Relaxed structures: Mo2S3Se

Biaxial strain was applied to Mo2S3Se in the (010) plane. Positive strain is tensile. Indices refer to the conventional cell of the ordered crystal (Pmn21). On the hexagonal axes of the simpler crystal in which S and Se aren't told apart, (010) is of the type {0001}. The atoms and the rest of the lattice relaxed, so that the only stress is the imposed one.

Mo2S3Se (Pmn21), -3% biaxial strain in the (010) plane, relaxed in PBE+D3(BJ) (VASP):
{"group": "Pmn2_1", "cell": {"a": 3.084, "b": 12.428, "c": 5.335}, "sites": [["Mo", "2a", 0, 0.5002, 0.6662], ["Mo", "2a", 0, 0.9997, 0.3337], ["S", "2a", 0, 0.1278, 0.6661], ["S", "2a", 0, 0.3735, 0.3332], ["S", "2a", 0, 0.8721, 0.6682], ["Se", "2a", 0, 0.642, 0.3326]]}

Mo2S3Se (Pmn21), -1.5% biaxial strain in the (010) plane, relaxed in PBE+D3(BJ) (VASP):
{"group": "Pmn2_1", "cell": {"a": 3.132, "b": 12.358, "c": 5.418}, "sites": [["Mo", "2a", 0, 0.5001, 0.6664], ["Mo", "2a", 0, 0.9997, 0.3336], ["S", "2a", 0, 0.1271, 0.666], ["S", "2a", 0, 0.3743, 0.3334], ["S", "2a", 0, 0.8727, 0.668], ["Se", "2a", 0, 0.6414, 0.3327]]}

Mo2S3Se (Pmn21), +1.5% biaxial strain in the (010) plane, relaxed in PBE+D3(BJ) (VASP):
{"group": "Pmn2_1", "cell": {"a": 3.227, "b": 12.225, "c": 5.583}, "sites": [["Mo", "2a", 0, 0.5001, 0.6665], ["Mo", "2a", 0, 0.9998, 0.3335], ["S", "2a", 0, 0.1259, 0.666], ["S", "2a", 0, 0.3758, 0.3336], ["S", "2a", 0, 0.8739, 0.6678], ["Se", "2a", 0, 0.6401, 0.3327]]}

Mo2S3Se (Pmn21), +3% biaxial strain in the (010) plane, relaxed in PBE+D3(BJ) (VASP):
{"group": "Pmn2_1", "cell": {"a": 3.275, "b": 12.162, "c": 5.665}, "sites": [["Mo", "2a", 0, 0.5001, 0.6665], ["Mo", "2a", 0, 0.9998, 0.3335], ["S", "2a", 0, 0.1254, 0.6661], ["S", "2a", 0, 0.3765, 0.3337], ["S", "2a", 0, 0.8744, 0.6677], ["Se", "2a", 0, 0.6395, 0.3326]]}

Mo2S3Se (Pmn21), +3% biaxial strain in the (010) plane, other dimensions held, relaxed in PBE+D3(BJ) (VASP):
{"group": "Pmn2_1", "cell": {"a": 3.275, "b": 12.296, "c": 5.665}, "sites": [["Mo", "2a", 0, 0.5001, 0.6665], ["Mo", "2a", 0, 0.9998, 0.3335], ["S", "2a", 0, 0.1241, 0.6661], ["S", "2a", 0, 0.3778, 0.3336], ["S", "2a", 0, 0.8757, 0.6676], ["Se", "2a", 0, 0.6382, 0.3327]]}
